Relaxed structures: TiPd4

Films of TiPd4 with (001) faces were cut to different thicknesses. Each has the bulk's composition, and bare surfaces. The in-plane lattice was held at the bulk's, and all atoms relaxed.

The (001) surface of TiPd4 (I4/m), 3.8 Å film, relaxed in r2SCAN:
10
Lattice="6.2264 0 0 0 6.2264 0 0 0 14.92" pbc="T T F"
Pd 1.925 0.687 6.461
Pd 5.539 1.925 6.461
Pd 0.687 4.301 6.461
Pd 4.301 5.539 6.461
Ti 3.113 3.113 7.089
Ti 0 0 7.831
Pd 3.8 1.188 8.459
Pd 1.188 2.426 8.459
Pd 5.038 3.8 8.459
Pd 2.426 5.038 8.459

The (001) surface of TiPd4 (I4/m), 3.8 Å film, relaxed in PBEsol:
10
Lattice="6.1631 0 0 0 6.1631 0 0 0 14.92" pbc="T T F"
Pd 1.892 0.662 6.473
Pd 5.502 1.892 6.473
Pd 0.662 4.271 6.473
Pd 4.271 5.502 6.473
Ti 3.082 3.082 7.014
Ti 0 0 7.906
Pd 3.743 1.189 8.447
Pd 1.189 2.42 8.447
Pd 4.974 3.743 8.447
Pd 2.42 4.974 8.447

The (001) surface of TiPd4 (I4/m), 3.8 Å film, relaxed in r2SCAN+SOC:
10
Lattice="6.2246 0 0 0 6.2246 0 0 0 14.92" pbc="T T F"
Pd 1.923 0.685 6.461
Pd 5.54 1.923 6.461
Pd 0.685 4.302 6.461
Pd 4.302 5.54 6.461
Ti 3.112 3.112 7.08
Ti 0 0 7.84
Pd 3.797 1.189 8.459
Pd 1.189 2.428 8.459
Pd 5.035 3.797 8.459
Pd 2.428 5.035 8.459

The (001) surface of TiPd4 (I4/m), 5.8 Å film, relaxed in r2SCAN:
15
Lattice="6.2264 0 0 0 6.2264 0 0 0 16.84" pbc="T T F"
Pd 1.85 0.701 6.503
Pd 5.525 1.85 6.503
Pd 0.701 4.376 6.503
Pd 4.376 5.525 6.503
Ti 3.113 3.113 6.769
Ti 0 0 8.42
Pd 3.697 1.223 8.42
Pd 1.223 2.53 8.42
Pd 5.004 3.697 8.42
Pd 2.53 5.004 8.42
Ti 3.113 3.113 10.071
Pd 1.85 0.701 10.337
Pd 5.525 1.85 10.337
Pd 0.701 4.376 10.337
Pd 4.376 5.525 10.337

The (001) surface of TiPd4 (I4/m), 5.8 Å film, relaxed in PBEsol:
15
Lattice="6.1631 0 0 0 6.1631 0 0 0 16.84" pbc="T T F"
Pd 1.833 0.679 6.514
Pd 5.484 1.833 6.514
Pd 0.679 4.33 6.514
Pd 4.33 5.484 6.514
Ti 3.082 3.082 6.741
Ti 0 0 8.42
Pd 3.659 1.22 8.42
Pd 1.22 2.504 8.42
Pd 4.943 3.659 8.42
Pd 2.504 4.943 8.42
Ti 3.082 3.082 10.099
Pd 1.833 0.679 10.326
Pd 5.484 1.833 10.326
Pd 0.679 4.33 10.326
Pd 4.33 5.484 10.326

The (001) surface of TiPd4 (I4/m), 5.8 Å film, relaxed in r2SCAN+SOC:
15
Lattice="6.2246 0 0 0 6.2246 0 0 0 16.84" pbc="T T F"
Pd 1.85 0.699 6.502
Pd 5.525 1.85 6.502
Pd 0.699 4.375 6.502
Pd 4.375 5.525 6.502
Ti 3.112 3.112 6.767
Ti 0 0 8.42
Pd 3.696 1.223 8.42
Pd 1.223 2.529 8.42
Pd 5.002 3.696 8.42
Pd 2.529 5.002 8.42
Ti 3.112 3.112 10.073
Pd 1.85 0.699 10.338
Pd 5.525 1.85 10.338
Pd 0.699 4.375 10.338
Pd 4.375 5.525 10.338

The (001) surface of TiPd4 (I4/m), 7.7 Å film, relaxed in r2SCAN:
20
Lattice="6.2264 0 0 0 6.2264 0 0 0 18.7599" pbc="T T F"
Pd 1.865 0.649 6.505
Pd 5.577 1.865 6.505
Pd 0.649 4.362 6.505
Pd 4.362 5.577 6.505
Ti 3.113 3.113 6.779
Ti 0 0 8.346
Pd 3.72 1.267 8.418
Pd 1.267 2.506 8.418
Pd 4.96 3.72 8.418
Pd 2.506 4.96 8.418
Pd 1.846 0.607 10.342
Pd 5.619 1.846 10.342
Pd 0.607 4.38 10.342
Pd 4.38 5.619 10.342
Ti 3.113 3.113 10.414
Ti 0 0 11.981
Pd 3.762 1.249 12.255
Pd 1.249 2.464 12.255
Pd 4.978 3.762 12.255
Pd 2.464 4.978 12.255

The (001) surface of TiPd4 (I4/m), 7.7 Å film, relaxed in PBEsol:
20
Lattice="6.1631 0 0 0 6.1631 0 0 0 18.7599" pbc="T T F"
Pd 1.847 0.638 6.516
Pd 5.526 1.847 6.516
Pd 0.638 4.316 6.516
Pd 4.316 5.526 6.516
Ti 3.082 3.082 6.749
Ti 0 0 8.352
Pd 3.681 1.254 8.421
Pd 1.254 2.482 8.421
Pd 4.909 3.681 8.421
Pd 2.482 4.909 8.421
Pd 1.827 0.6 10.339
Pd 5.563 1.827 10.339
Pd 0.6 4.336 10.339
Pd 4.336 5.563 10.339
Ti 3.082 3.082 10.408
Ti 0 0 12.011
Pd 3.719 1.235 12.244
Pd 1.235 2.444 12.244
Pd 4.928 3.719 12.244
Pd 2.444 4.928 12.244

The (001) surface of TiPd4 (I4/m), 7.7 Å film, relaxed in r2SCAN+SOC:
20
Lattice="6.2246 0 0 0 6.2246 0 0 0 18.7599" pbc="T T F"
Pd 1.864 0.649 6.503
Pd 5.576 1.864 6.503
Pd 0.649 4.36 6.503
Pd 4.36 5.576 6.503
Ti 3.112 3.112 6.776
Ti 0 0 8.346
Pd 3.719 1.266 8.417
Pd 1.266 2.505 8.417
Pd 4.959 3.719 8.417
Pd 2.505 4.959 8.417
Pd 1.847 0.607 10.342
Pd 5.618 1.847 10.342
Pd 0.607 4.378 10.342
Pd 4.378 5.618 10.342
Ti 3.112 3.112 10.414
Ti 0 0 11.984
Pd 3.761 1.248 12.257
Pd 1.248 2.463 12.257
Pd 4.977 3.761 12.257
Pd 2.463 4.977 12.257
